Relaxed structures: MgIrCuAl

One point defect at a time was put into MgIrCuAl: Al vacancy; Ir-on-Cu antisite. The perfect cell has 32 atoms. Its lattice was held, and the atoms relaxed.

MgIrCuAl (F-43m), relaxed in PBEsol (VASP):
{"group": "F-43m", "cell": {"a": 6.052}, "sites": [["Al", "4b", 0, 0, 0.5], ["Cu", "4c", 0.25, 0.25, 0.25], ["Ir", "4d", 0.25, 0.25, 0.75], ["Mg", "4a", 0, 0, 0]]}

A neutral Al vacancy in MgIrCuAl (F-43m), 32-atom cell, relaxed in r2SCAN (VASP):
{"group": "F-43m", "cell": {"a": 12.113}, "sites": [["Al", "4c", 0.25, 0.25, 0.25], ["Al", "24f", 0, 0, 0.2506], ["Cu", "16e", 0.1261, 0.1261, 0.3739], ["Cu", "16e", 0.1265, 0.1265, 0.8735], ["Ir", "16e", 0.1226, 0.1226, 0.6226], ["Ir", "16e", 0.1256, 0.1256, 0.1256], ["Mg", "4a", 0, 0, 0], ["Mg", "4b", 0, 0, 0.5], ["Mg", "24g", 0.0036, 0.25, 0.75]]}

A neutral Al vacancy in MgIrCuAl (F-43m), 32-atom cell, relaxed in PBEsol (VASP):
{"group": "F-43m", "cell": {"a": 12.104}, "sites": [["Al", "4c", 0.25, 0.25, 0.25], ["Al", "24f", 0, 0, 0.2505], ["Cu", "16e", 0.1259, 0.1259, 0.3741], ["Cu", "16e", 0.1273, 0.1273, 0.8727], ["Ir", "16e", 0.1229, 0.1229, 0.6229], ["Ir", "16e", 0.1257, 0.1257, 0.1257], ["Mg", "4a", 0, 0, 0], ["Mg", "4b", 0, 0, 0.5], ["Mg", "24g", 0.0037, 0.25, 0.75]]}

A neutral Ir-on-Cu antisite in MgIrCuAl (F-43m), 32-atom cell, relaxed in r2SCAN (VASP):
{"group": "F-43m", "cell": {"a": 12.113}, "sites": [["Al", "16e", 0.1231, 0.1231, 0.8769], ["Al", "16e", 0.1239, 0.1239, 0.3761], ["Cu", "4b", 0, 0, 0.5], ["Cu", "24g", 0.0005, 0.25, 0.75], ["Ir", "4a", 0, 0, 0], ["Ir", "4c", 0.25, 0.25, 0.25], ["Ir", "4d", 0.25, 0.25, 0.75], ["Ir", "24f", 0, 0, 0.2508], ["Mg", "16e", 0.1249, 0.1249, 0.6249], ["Mg", "16e", 0.1259, 0.1259, 0.1259]]}

A neutral Ir-on-Cu antisite in MgIrCuAl (F-43m), 32-atom cell, relaxed in PBEsol (VASP):
{"group": "F-43m", "cell": {"a": 12.104}, "sites": [["Al", "16e", 0.1233, 0.1233, 0.8767], ["Al", "16e", 0.1238, 0.1238, 0.3762], ["Cu", "4b", 0, 0, 0.5], ["Cu", "24g", 0.0006, 0.25, 0.75], ["Ir", "4a", 0, 0, 0], ["Ir", "4c", 0.25, 0.25, 0.25], ["Ir", "4d", 0.25, 0.25, 0.75], ["Ir", "24f", 0, 0, 0.2505], ["Mg", "16e", 0.1248, 0.1248, 0.6248], ["Mg", "16e", 0.126, 0.126, 0.126]]}
